Relaxed structures: Ti

Biaxial strain was applied to pure Ti in the (0001) plane. Positive strain is tensile. The atoms and the rest of the lattice relaxed, so that the only stress is the imposed one.

Ti (P63/mmc), +1.5% biaxial strain in the (0001) plane, relaxed in PBE:
{"group": "P6_3/mmc", "cell": {"a": 2.983, "c": 4.591}, "sites": [["Ti", "2c", "1/3", "2/3", 0.25]]}

Ti (P63/mmc), +1.5% biaxial strain in the (0001) plane, other dimensions held, relaxed in PBE:
{"group": "P6_3/mmc", "cell": {"a": 2.983, "c": 4.65}, "sites": [["Ti", "2c", "1/3", "2/3", 0.25]]}
